Crystal record: AgAu2VSe4 (P-42m)

AgAu2VSe4 was derived from Au3VSe4 (P-43m) by replacing 33.3% of the Au by Ag in an ordered pattern.

We optimised the atoms and lattice with plane-wave HSE06 in VASP, keeping the symmetry. For comparison we relaxed it with r2SCAN (VASP), AM05+U (VASP; U = 3.1 eV on V d) and the machine-learned potential SevenNet-l3i5.

Computing times, on virtual CPUs of a shared Intel Xeon server
Method | k-points | One run
HSE06 (VASP) | 3×3×3 | not given
r2SCAN (VASP) | 4×4×4 | not given
AM05+U (VASP) | 4×4×4 | not given
SCAN+rVV10 (VASP) | 4×4×4 | not given
rSCAN (GPAW) | 4×4×4 | 3.6 min on 4 CPUs
TPSSh (VASP) | 2×2×2 | not given
SevenNet-l3i5 | n/a | under 1 s on 1 CPU
PBEsol+DMFT (w2dynamics) | 6×6×6 | not given
One run is the wall time to compute the 8-atom cell from scratch, at fixed geometry with those k-points, plus any analysis of its bands, orbitals and charges, which differs between methods. Semilocal runs correct the energies, forces and stresses of HSE06 (VASP) for a coarse k-mesh, and a single run's time leaves them out. DMFT's k-points and times are for primitive cells, which can have fewer atoms, and one run covers its bands and all the iterations of its loop.

The HSE06 k-mesh is coarse, which can put its gap about 0.05 eV off.

The crystal is tetragonal (P-42m). Its primitive cell in JSON:
{"lattice_angstrom": [[6.3355, 0.0, 0.0], [0.0, 6.0121, 0.0], [0.0, 0.0, 6.0121]], "species": ["V", "Se", "Se", "Se", "Se", "Ag", "Au", "Au"], "fractional": [[0.5, 0.5, 0.5], [0.2794, 0.2743, 0.2743], [0.2794, 0.7257, 0.7257], [0.7206, 0.7257, 0.2743], [0.7206, 0.2743, 0.7257], [0.0, 0.5, 0.5], [0.5, 0.0, 0.5], [0.5, 0.5, 0.0]]}

Property | Method and value
Band gap (eV) | HSE06 gives 1.15, r2SCAN gives 0.49, AM05+U gives 0.66
Formation energy (eV/atom) | HSE06 gives −0.366, r2SCAN gives −0.321, SevenNet-l3i5 gives −0.311
Volume per atom (Å³) | HSE06 gives 28.62, r2SCAN gives 27.78, AM05+U gives 27.30, SevenNet-l3i5 gives 30.96
Harmonic-mean electron mass (m_e) | HSE06 gives 1.721
Harmonic-mean hole mass (m_e) | HSE06 gives 0.43, r2SCAN gives 0.43, AM05+U gives 0.41

In HSE06 the gap is indirect. Local-orbital LDA in the program SIESTA disagrees on the band gap, giving 0.17 eV. Dynamical mean-field theory (PBEsol+DMFT in w2dynamics; U = 4.9 eV and J = 0.64 eV on V d; a static U of 3 eV on Se p) describes the paramagnet at 600 K. Such results depend on U and J, and some true Mott insulators stay metals. The paramagnet is a semimetal, or has a gap too narrow to survive at this temperature. It has no large unscreened d moment.

At 0 K, PBEsol in the program GPAW finds no imaginary vibration at the zone centre, though SevenNet-l3i5 finds a vibration that is very soft or unstable.